Relaxed structures: MnCo2Pd

A uniaxial stress strained MnCo2Pd along [110]. Positive strain is tensile. The atoms and the rest of the lattice relaxed, so that the only stress is the imposed one.

MnCo2Pd (P4mm), +1% uniaxial strain along [110], spin-polarized, relaxed in PBE:
{"group": "Cmm2", "cell": {"a": 3.883, "b": 3.923, "c": 6.787}, "sites": [["Co", "2a", 0, 0, 0.971], ["Co", "2b", 0, 0.5, 0.7652], ["Mn", "2a", 0, 0, 0.5217], ["Pd", "2b", 0, 0.5, 0.2421]]}

MnCo2Pd (P4mm), +2% uniaxial strain along [110], spin-polarized, relaxed in PBE:
{"group": "Cmm2", "cell": {"a": 3.883, "b": 3.961, "c": 6.743}, "sites": [["Co", "2a", 0, 0, 0.9707], ["Co", "2b", 0, 0.5, 0.7653], ["Mn", "2a", 0, 0, 0.5217], ["Pd", "2b", 0, 0.5, 0.2423]]}

MnCo2Pd (P4mm), +3% uniaxial strain along [110], spin-polarized, relaxed in PBE:
{"group": "Cmm2", "cell": {"a": 3.885, "b": 4.0, "c": 6.695}, "sites": [["Co", "2a", 0, 0, 0.9704], ["Co", "2b", 0, 0.5, 0.7654], ["Mn", "2a", 0, 0, 0.5218], ["Pd", "2b", 0, 0.5, 0.2425]]}

MnCo2Pd (P4mm), +3% uniaxial strain along [110], other dimensions held, spin-polarized, relaxed in PBE:
{"group": "Cmm2", "cell": {"a": 3.884, "b": 4.0, "c": 6.831}, "sites": [["Co", "2a", 0, 0, 0.9703], ["Co", "2b", 0, 0.5, 0.7663], ["Mn", "2a", 0, 0, 0.5218], ["Pd", "2b", 0, 0.5, 0.2416]]}
